Monoclinic Ni3Pd from first principles

Ni3Pd was built from Co3Pd (C2/m; itself made from Co by substitution) by replacing Co by Ni.

How was it computed?
We optimised the atoms and lattice with plane-wave PBEsol in VASP, keeping the symmetry. For comparison we relaxed it with the machine-learned potential MACE-MPA-0.

Computing times, on virtual CPUs of a shared server
Method | k-points | One run
PBEsol (VASP) | 9×9×9 | 3 min on 8 CPUs
MACE-MPA-0 | n/a | under 1 s on 1 CPU
One run is the wall time to compute the 8-atom cell from scratch, at fixed geometry with those k-points, plus any analysis of its bands, orbitals and charges, which differs between methods.

Bulk Ni3Pd was computed with parallel spins. At its relaxed geometry under PBEsol, one antiparallel start ends about 50 meV per magnetic atom higher, and no other order was tried.

Where are the atoms?
data_Ni3Pd
_symmetry_space_group_name_H-M 'C2/m'
_symmetry_Int_Tables_number 12
_cell_length_a 8.785
_cell_length_b 5.078
_cell_length_c 4.378
_cell_angle_alpha 90
_cell_angle_beta 109.25
_cell_angle_gamma 90
loop_
_atom_site_label
_atom_site_fract_x
_atom_site_fract_y
_atom_site_fract_z
Ni1 0.3764 0.2428 0.2469
Ni2 0.621 0 0.2398
Pd1 0.1294 0 0.263

What is known of its stability?
At 0 K, MACE-MPA-0 finds no imaginary vibration in a supercell of 64 atoms. In PBEsol it is unstable against its elements.

What does the calculation predict?
Method | Formation energy (eV/atom) | Spin moment per atom (μB) | Volume per atom (Å³) | Bulk modulus (GPa)
PBEsol | 0.035 | 0.58 | 11.52 | n/a
MACE-MPA-0 | 0.034 | n/a | 12.12 | 192

It has no band gap in PBEsol, and the states at the Fermi level are mainly Ni d.

What has been measured?
The measured saturation moment per atom is 0.59 μB (quoted by Singh, 2002; on samples of about this composition whose sites are disordered; it includes the orbital moment), while PBEsol gives 0.58 μB.